Relaxed structures: TiTaGe2Si2

Films of TiTaGe2Si2 with (110) faces were cut to different thicknesses. Each has the bulk's composition, and bare surfaces. Indices refer to the conventional cell of the ordered crystal (F222). The in-plane lattice was held at the bulk's, and all atoms relaxed.

The (110) surface of TiTaGe2Si2 (F222), 4.2 Å film, relaxed in LDA (GPAW):
12
Lattice="8.6697 0 0 0 4.8152 0 0 0 16.4524" pbc="T T F"
Ge 6.107 3.198 6.678
Ge 8.245 1.176 6.895
Si 4.573 0.35 7.132
Si 2.662 3.623 7.423
Ti 2.128 1.21 7.604
Ta 0.126 3.617 7.679
Ta 4.461 2.386 8.773
Ti 6.463 4.793 8.849
Si 6.997 2.38 9.029
Si 0.238 0.838 9.32
Ge 3.91 0.012 9.557
Ge 1.772 2.805 9.774

The (110) surface of TiTaGe2Si2 (F222), 6.3 Å film, relaxed in LDA (GPAW):
18
Lattice="8.6697 0 0 0 4.8152 0 0 0 18.5428" pbc="T T F"
Ge 6.595 4.813 6.298
Si 4.203 2.099 6.437
Ge 2.553 3.587 7.543
Si 8.309 1.185 7.676
Ge 6.368 2.66 7.693
Si 4.458 0.152 7.908
Ti 2.045 1.22 8.216
Ta 0.137 3.614 8.267
Ta 4.39 2.397 9.271
Ti 6.466 4.805 9.271
Ta 0.137 1.18 10.275
Ti 2.045 3.574 10.327
Si 4.458 4.642 10.635
Ge 6.368 2.134 10.85
Si 8.309 3.609 10.866
Ge 2.553 1.207 11
Si 4.203 2.695 12.106
Ge 6.595 4.796 12.245

The (110) surface of TiTaGe2Si2 (F222), 8.4 Å film, relaxed in LDA (GPAW):
24
Lattice="8.6697 0 0 0 4.8152 0 0 0 20.6333" pbc="T T F"
Ge 6.645 0.188 6.522
Si 4.125 2.602 6.668
Ti 2.127 1.203 7.212
Ta 8.668 3.621 7.309
Si 4.433 0.113 7.773
Ge 6.416 2.468 7.766
Si 8.628 1.206 8.444
Ge 2.277 3.636 8.353
Ti 6.485 0.01 9.326
Ta 4.363 2.433 9.359
Ge 2.188 1.136 9.885
Si 8.668 3.569 9.906
Si 4.333 0.016 10.727
Ge 6.523 2.449 10.748
Ta 0.029 1.152 11.274
Ti 2.151 3.575 11.307
Si 4.293 2.379 12.189
Ge 6.612 4.764 12.281
Ge 2.081 1.117 12.867
Si 0.098 3.472 12.86
Ta 4.333 4.779 13.325
Ti 6.462 2.382 13.421
Si 8.46 0.983 13.965
Ge 2.31 3.397 14.111
